Relaxed structures: CrVP2O8F2

One point defect at a time was put into CrVP2O8F2: F vacancy; P vacancy; Cr-on-P antisite. The perfect cell has 28 atoms. Its lattice was held, and the atoms relaxed.

CrVP2O8F2 (P-1), spin-polarized, relaxed in HSE06:
{"group": "P-1", "cell": {"a": 5.032, "b": 5.185, "c": 7.218, "alpha": 109.85, "beta": 108.18, "gamma": 93.4}, "sites": [["Cr", "1a", 0, 0, 0], ["F", "2i", 0.3477, 0.1868, 0.2499], ["O", "2i", 0.1463, 0.149, 0.8305], ["O", "2i", 0.1681, 0.6705, 0.9194], ["O", "2i", 0.2247, 0.6728, 0.3927], ["O", "2i", 0.2732, 0.3682, 0.6089], ["P", "2i", 0.094, 0.3817, 0.7528], ["V", "1h", 0.5, 0.5, 0.5]]}

CrVP2O8F2 (P-1), spin-polarized, relaxed in r2SCAN:
{"group": "P-1", "cell": {"a": 5.031, "b": 5.141, "c": 7.193, "alpha": 110.25, "beta": 107.87, "gamma": 93.67}, "sites": [["Cr", "1a", 0, 0, 0], ["F", "2i", 0.3522, 0.1853, 0.2425], ["O", "2i", 0.1486, 0.1387, 0.8251], ["O", "2i", 0.1641, 0.6657, 0.921], ["O", "2i", 0.2386, 0.6856, 0.3867], ["O", "2i", 0.2492, 0.366, 0.5959], ["P", "2i", 0.0846, 0.3736, 0.7487], ["V", "1h", 0.5, 0.5, 0.5]]}

CrVP2O8F2 (P-1), spin-polarized, relaxed in r2SCAN+rVV10:
{"group": "P-1", "cell": {"a": 5.001, "b": 5.099, "c": 7.154, "alpha": 110.56, "beta": 107.8, "gamma": 93.36}, "sites": [["Cr", "1a", 0, 0, 0], ["F", "2i", 0.356, 0.1847, 0.2395], ["O", "2i", 0.1511, 0.1295, 0.8211], ["O", "2i", 0.1649, 0.6617, 0.9236], ["O", "2i", 0.2424, 0.6912, 0.3856], ["O", "2i", 0.2428, 0.3635, 0.5906], ["P", "2i", 0.0832, 0.3682, 0.7472], ["V", "1h", 0.5, 0.5, 0.5]]}

A neutral F vacancy in CrVP2O8F2 (P-1), 28-atom cell, spin-polarized, relaxed in HSE06:
27
Lattice="4.6493 5.2434 -0.0068 2.5829 -2.5454 -6.3571 -2.8302 2.5538 -6.3415" pbc="T T T"
O 3.454 4.06 -11.595
O 2.487 2.509 -9.943
V 1.016 1.467 -9.319
O 2.147 0.117 -8.985
O -0.421 0.327 -8.826
O 1.737 5.321 -8.703
P 3.397 0.107 -8.026
P 3.085 5.295 -7.866
F 0.919 2.417 -7.771
O 3.213 3.923 -7.274
O 3.264 1.195 -7.001
O 2.962 6.413 -6.85
Cr 2.168 2.656 -6.28
O 1.289 -1.093 -6.028
O 0.978 4.073 -5.651
O 1.206 1.323 -5.215
P 1.368 -0.128 -4.878
F 3.401 2.862 -4.769
P 0.99 5.213 -4.653
O 2.779 -0.356 -4.213
O 2.392 5.117 -3.924
O 4.923 4.752 -3.841
V 3.46 3.861 -3.227
O 2.043 2.951 -2.584
F 3.421 4.929 -1.649
O 0.985 1.262 -1.117
Cr 4.516 5.229 -0.176

A neutral F vacancy in CrVP2O8F2 (P-1), 28-atom cell, spin-polarized, relaxed in PBEsol:
27
Lattice="4.6343 5.1313 -0.0317 2.6184 -2.5002 -6.3123 -2.8804 2.5817 -6.3304" pbc="T T T"
O 3.368 4.058 -11.545
O 2.481 2.375 -9.963
V 1 1.491 -9.273
O 2.056 0.076 -8.893
O -0.471 0.494 -8.771
O 1.676 5.16 -8.719
P 3.388 0.097 -8.015
P 2.979 5.235 -7.879
F 0.929 2.446 -7.747
O 3.265 3.866 -7.288
O 3.28 1.204 -6.979
O 2.846 6.337 -6.81
Cr 7.088 2.611 -6.486
Cr 2.221 2.642 -6.27
O 1.298 -1.085 -5.972
O 1.032 4.045 -5.724
O 1.239 1.358 -5.23
P 1.403 -0.095 -4.818
F 3.439 2.867 -4.833
P 1.011 5.156 -4.669
O 2.857 -0.3 -4.208
O 2.365 5.17 -3.91
O 4.98 4.74 -3.765
V 3.445 3.821 -3.215
O 1.946 2.844 -2.668
F 3.331 4.786 -1.594
O 0.943 1.211 -1.085

A neutral F vacancy in CrVP2O8F2 (P-1), 28-atom cell, spin-polarized, relaxed in r2SCAN:
27
Lattice="4.639 5.1882 -0.0219 2.5698 -2.4937 -6.3051 -2.8528 2.5707 -6.3322" pbc="T T T"
O 3.388 4.13 -11.497
O 2.492 2.537 -9.844
V 0.99 1.494 -9.285
O 2.084 0.101 -8.956
O -0.487 0.396 -8.815
O 1.675 5.269 -8.659
P 3.356 0.113 -8.018
P 3.031 5.274 -7.849
F 0.867 2.429 -7.714
O 3.22 3.897 -7.271
O 3.221 1.191 -6.976
O 2.908 6.374 -6.804
Cr 7.058 2.694 -6.476
Cr 2.156 2.668 -6.263
O 1.247 -1.021 -6.023
O 0.974 4.098 -5.65
O 1.197 1.373 -5.155
P 1.375 -0.087 -4.84
F 3.427 2.863 -4.8
P 0.992 5.221 -4.624
O 2.822 -0.339 -4.255
O 2.406 5.147 -3.925
O 4.968 4.723 -3.783
V 3.453 3.836 -3.224
O 1.986 2.913 -2.648
F 3.364 4.867 -1.608
O 0.979 1.217 -1.151

A neutral F vacancy in CrVP2O8F2 (P-1), 28-atom cell, spin-polarized, relaxed in r2SCAN+rVV10:
27
Lattice="4.6251 5.1607 -0.0264 2.5367 -2.4522 -6.2539 -2.8389 2.558 -6.3018" pbc="T T T"
O 3.332 4.178 -11.394
O 2.471 2.56 -9.748
V 0.973 1.503 -9.229
O 2.051 0.099 -8.921
O -0.505 0.419 -8.767
O 1.657 5.238 -8.594
P 3.323 0.117 -7.981
P 3.017 5.249 -7.794
F 0.834 2.432 -7.657
O 3.223 3.865 -7.24
O 3.183 1.184 -6.927
O 2.896 6.329 -6.728
Cr 7.006 2.721 -6.415
Cr 2.139 2.672 -6.223
O 1.199 -0.958 -6.02
O 0.967 4.113 -5.63
O 1.183 1.408 -5.086
P 1.361 -0.06 -4.813
F 3.436 2.862 -4.785
P 0.992 5.223 -4.589
O 2.821 -0.355 -4.279
O 2.41 5.151 -3.904
O 4.968 4.704 -3.741
V 3.445 3.824 -3.207
O 1.976 2.894 -2.666
F 3.334 4.835 -1.586
O 0.99 1.178 -1.174

A neutral P vacancy in CrVP2O8F2 (P-1), 28-atom cell, spin-polarized, relaxed in HSE06:
27
Lattice="4.6493 5.2434 -0.0068 2.5829 -2.5454 -6.3571 -2.8302 2.5538 -6.3415" pbc="T T T"
O 3.369 4.044 -11.909
F 0.867 0.392 -11.125
O 2.386 2.489 -10.245
V 0.756 1.17 -9.413
O -0.347 0.269 -8.857
O 1.73 5.201 -8.94
O 2.2 0.182 -8.834
P 3.421 0.149 -7.909
F 1.047 2.295 -7.849
O 3.21 3.522 -7.187
O 3.24 1.103 -6.748
O -1.622 1.441 -6.689
Cr -2.673 2.518 -6.439
Cr 2.212 2.682 -6.395
O 1.069 4.092 -5.878
O 1.569 -1.12 -5.842
O 1.154 1.358 -5.342
P 0.939 5.236 -4.872
P 1.348 -0.039 -4.798
F 3.194 2.865 -4.767
O 4.71 4.853 -4.01
O 2.112 5.261 -3.867
O 2.557 -0.052 -3.814
V 3.6 3.719 -3.116
O 2.058 3.104 -2.384
F 3.735 4.946 -1.62
O 1.095 1.282 -1.055

A neutral P vacancy in CrVP2O8F2 (P-1), 28-atom cell, spin-polarized, relaxed in PBEsol:
27
Lattice="4.6343 5.1313 -0.0317 2.6184 -2.5002 -6.3123 -2.8804 2.5817 -6.3304" pbc="T T T"
O 3.452 4.072 -11.702
F 0.944 0.492 -11.197
O 2.409 2.412 -10.147
V 0.781 1.3 -9.444
O -0.461 0.416 -9.087
O 1.532 5.115 -8.868
O 2.057 0.107 -8.765
P 3.344 0.136 -7.927
F 0.969 2.294 -7.797
O 3.184 3.505 -7.26
O 2.906 6.524 -6.752
O 3.215 1.076 -6.738
Cr -2.763 2.493 -6.372
Cr 2.187 2.711 -6.39
O 1.61 -1.1 -5.765
O 1.073 4.056 -5.826
O 1.12 1.393 -5.318
F 3.251 2.857 -4.821
P 1.416 0.02 -4.727
P 1.014 5.128 -4.675
O 2.336 5.206 -3.953
O 2.718 0.117 -3.87
O 4.873 4.734 -3.84
V 3.542 3.696 -3.124
O 1.91 3.025 -2.506
F 3.573 4.793 -1.514
O 0.98 1.181 -1.105

A neutral P vacancy in CrVP2O8F2 (P-1), 28-atom cell, spin-polarized, relaxed in r2SCAN:
27
Lattice="4.639 5.1882 -0.0219 2.5698 -2.4937 -6.3051 -2.8528 2.5707 -6.3322" pbc="T T T"
O 3.332 4.12 -11.723
F 0.899 0.477 -11.128
O 2.373 2.48 -10.136
V 0.725 1.221 -9.39
O -0.464 0.334 -8.94
O 1.632 5.142 -8.886
O 2.096 0.15 -8.754
P 3.369 0.145 -7.894
F 0.972 2.3 -7.791
O 3.193 3.52 -7.264
O 3.225 1.1 -6.723
O 2.939 6.553 -6.715
Cr -2.702 2.509 -6.42
Cr 2.202 2.718 -6.396
O 1.082 4.136 -5.862
O 1.574 -1.054 -5.801
O 1.14 1.424 -5.292
F 3.251 2.901 -4.811
P 0.95 5.232 -4.787
P 1.368 0.027 -4.746
O 4.768 4.837 -3.915
O 2.618 0.047 -3.811
O 2.165 5.249 -3.841
V 3.573 3.695 -3.11
O 1.968 3.065 -2.487
F 3.633 4.864 -1.569
O 1.096 1.222 -1.106

A neutral P vacancy in CrVP2O8F2 (P-1), 28-atom cell, spin-polarized, relaxed in r2SCAN+rVV10:
27
Lattice="4.6251 5.1607 -0.0264 2.5367 -2.4522 -6.2539 -2.8389 2.558 -6.3018" pbc="T T T"
O 3.283 4.162 -11.608
F 0.901 0.505 -11.071
O 2.361 2.485 -10.029
V 0.702 1.237 -9.332
O -0.514 0.369 -8.918
O 1.612 5.097 -8.828
O 2.038 0.133 -8.681
P 3.332 0.143 -7.852
F 0.939 2.303 -7.732
O 3.181 3.511 -7.267
O 3.206 1.099 -6.679
O 2.908 6.472 -6.676
Cr -2.689 2.485 -6.383
Cr 2.199 2.727 -6.372
O 1.555 -1.007 -5.77
O 1.09 4.151 -5.838
O 1.117 1.465 -5.246
F 3.271 2.914 -4.81
P 1.358 0.068 -4.707
P 0.954 5.225 -4.743
O 4.765 4.831 -3.859
O 2.621 0.097 -3.79
O 2.178 5.247 -3.806
V 3.558 3.675 -3.092
O 1.937 3.035 -2.523
F 3.588 4.821 -1.541
O 1.11 1.18 -1.119

A neutral Cr-on-P antisite in CrVP2O8F2 (P-1), 28-atom cell, spin-polarized, relaxed in HSE06:
28
Lattice="4.6493 5.2434 -0.0068 2.5829 -2.5454 -6.3571 -2.8302 2.5538 -6.3415" pbc="T T T"
O 3.308 4.05 -11.713
F 0.925 0.414 -11.176
O 2.361 2.328 -10.239
V 1.055 1.388 -9.585
O -0.302 0.307 -8.972
O 2.169 0.172 -8.852
O 1.739 5.113 -8.795
Cr 3.099 5.175 -7.953
P 3.422 0.084 -7.918
F 1.079 2.289 -7.943
O 3.363 3.733 -7.299
O 3.271 1.078 -6.8
O 2.978 6.329 -6.841
Cr 2.562 -2.493 -6.373
Cr 2.158 2.561 -6.277
O 1.441 -1.029 -5.856
O 1.084 4.127 -5.85
O 1.057 1.388 -5.222
F 3.273 2.918 -4.765
P 1.012 5.225 -4.822
P 1.323 -0.016 -4.749
O 2.629 -0.04 -3.881
O 2.215 5.271 -3.878
O 4.832 4.82 -3.801
V 3.359 3.977 -3.184
O 2.027 3.02 -2.471
F 3.512 4.954 -1.551
O 1.056 1.214 -1.114

A neutral Cr-on-P antisite in CrVP2O8F2 (P-1), 28-atom cell, spin-polarized, relaxed in PBEsol:
28
Lattice="4.6343 5.1313 -0.0317 2.6184 -2.5002 -6.3123 -2.8804 2.5817 -6.3304" pbc="T T T"
O 3.325 4.052 -11.644
F 0.951 0.472 -11.178
O 2.45 2.333 -10.109
V 1.005 1.385 -9.529
O -0.407 0.383 -9.003
O 2.097 0.098 -8.779
O 1.552 5.115 -8.786
Cr 2.996 5.115 -7.969
P 3.385 0.089 -7.904
F 1.025 2.273 -7.851
O 3.283 3.627 -7.336
O 3.255 1.082 -6.755
O 2.874 6.296 -6.828
Cr 2.142 2.559 -6.281
O 1.065 4.079 -5.854
O 1.5 -1.026 -5.823
O 1.049 1.404 -5.233
F 3.278 2.882 -4.786
P 0.998 5.164 -4.776
P 1.394 0.012 -4.71
O 2.714 0.064 -3.882
O 2.301 5.201 -3.937
O 4.882 4.73 -3.776
V 3.381 3.888 -3.174
O 1.928 3.021 -2.531
F 3.502 4.863 -1.549
O 1.077 1.18 -1.114
Cr 0.023 0.031 -0.009

A neutral Cr-on-P antisite in CrVP2O8F2 (P-1), 28-atom cell, spin-polarized, relaxed in r2SCAN:
28
Lattice="4.639 5.1882 -0.0219 2.5698 -2.4937 -6.3051 -2.8528 2.5707 -6.3322" pbc="T T T"
O 3.264 4.105 -11.62
F 0.939 0.487 -11.166
O 2.404 2.357 -10.115
V 1.014 1.414 -9.535
O -0.4 0.363 -9.013
O 2.086 0.139 -8.78
O 1.612 5.085 -8.758
Cr 3.028 5.14 -7.959
P 3.373 0.092 -7.895
F 1.008 2.289 -7.862
O 3.335 3.676 -7.325
O 3.24 1.074 -6.756
O 2.928 6.301 -6.819
Cr 2.567 -2.451 -6.318
Cr 2.134 2.575 -6.262
O 1.443 -0.975 -5.82
O 1.072 4.142 -5.847
O 1.025 1.436 -5.173
F 3.295 2.922 -4.785
P 1.012 5.224 -4.787
P 1.34 0.035 -4.7
O 2.666 0.049 -3.872
O 2.269 5.281 -3.908
O 4.867 4.785 -3.74
V 3.359 3.944 -3.175
O 1.949 3.022 -2.537
F 3.467 4.905 -1.527
O 1.078 1.173 -1.149

A neutral Cr-on-P antisite in CrVP2O8F2 (P-1), 28-atom cell, spin-polarized, relaxed in r2SCAN+rVV10:
28
Lattice="4.6251 5.1607 -0.0264 2.5367 -2.4522 -6.2539 -2.8389 2.558 -6.3018" pbc="T T T"
O 3.212 4.144 -11.519
F 0.941 0.518 -11.109
O 2.398 2.367 -10.016
V 0.993 1.426 -9.472
O -0.435 0.386 -8.991
O 2.038 0.134 -8.71
O 1.58 5.047 -8.708
Cr 3.007 5.104 -7.924
P 3.338 0.096 -7.847
F 0.968 2.286 -7.796
O 3.335 3.635 -7.317
O 2.918 6.25 -6.767
O 3.218 1.067 -6.696
Cr 2.535 -2.412 -6.265
Cr 2.119 2.577 -6.227
O 1.418 -0.926 -5.789
O 1.067 4.151 -5.832
O 0.994 1.475 -5.119
F 3.304 2.929 -4.775
P 1.014 5.218 -4.756
P 1.325 0.073 -4.658
O 2.285 5.28 -3.899
O 2.662 0.098 -3.848
O 4.862 4.777 -3.686
V 3.348 3.929 -3.157
O 1.922 3.007 -2.559
F 3.432 4.874 -1.505
O 1.096 1.135 -1.165
